Relaxed structures: Sc2O2S

In Sc2O2S, every Sc atom was replaced by Y or Lu. Each began in the structure of Sc2O2S, and the atoms and the lattice relaxed within its symmetry.

Sc2O2S (P63/mmc), relaxed in r2SCAN (VASP):
{"group": "P6_3/mmc", "cell": {"a": 3.537, "c": 12.567}, "sites": [["O", "4f", "1/3", "2/3", 0.5653], ["S", "2b", 0, 0, 0.25], ["Sc", "4f", "1/3", "2/3", 0.1069]]}

Y2O2S (P63/mmc), relaxed in r2SCAN (VASP):
{"group": "P6_3/mmc", "cell": {"a": 3.78, "c": 13.345}, "sites": [["O", "4f", "1/3", "2/3", 0.5646], ["S", "2b", 0, 0, 0.25], ["Y", "4f", "1/3", "2/3", 0.1077]]}

Y2O2S (P63/mmc), relaxed in PBEsol (VASP):
{"group": "P6_3/mmc", "cell": {"a": 3.75, "c": 13.214}, "sites": [["O", "4f", "1/3", "2/3", 0.5649], ["S", "2b", 0, 0, 0.25], ["Y", "4f", "1/3", "2/3", 0.108]]}

Lu2O2S (P63/mmc), relaxed in r2SCAN (VASP):
{"group": "P6_3/mmc", "cell": {"a": 3.703, "c": 13.068}, "sites": [["Lu", "4f", "1/3", "2/3", 0.1081], ["O", "4f", "1/3", "2/3", 0.5649], ["S", "2b", 0, 0, 0.25]]}

Lu2O2S (P63/mmc), relaxed in PBEsol (VASP):
{"group": "P6_3/mmc", "cell": {"a": 3.676, "c": 12.968}, "sites": [["Lu", "4f", "1/3", "2/3", 0.1085], ["O", "4f", "1/3", "2/3", 0.5652], ["S", "2b", 0, 0, 0.25]]}

Lu2O2S (P63/mmc), held on the lattice of Sc2O2S, relaxed in r2SCAN (VASP):
{"group": "P6_3/mmc", "cell": {"a": 3.537, "c": 12.567}, "sites": [["Lu", "4f", "1/3", "2/3", 0.1107], ["O", "4f", "1/3", "2/3", 0.5651], ["S", "2b", 0, 0, 0.25]]}

Lu2O2S (P63/mmc), held on the lattice of Sc2O2S, relaxed in PBEsol (VASP):
{"group": "P6_3/mmc", "cell": {"a": 3.509, "c": 12.457}, "sites": [["Lu", "4f", "1/3", "2/3", 0.1111], ["O", "4f", "1/3", "2/3", 0.5653], ["S", "2b", 0, 0, 0.25]]}
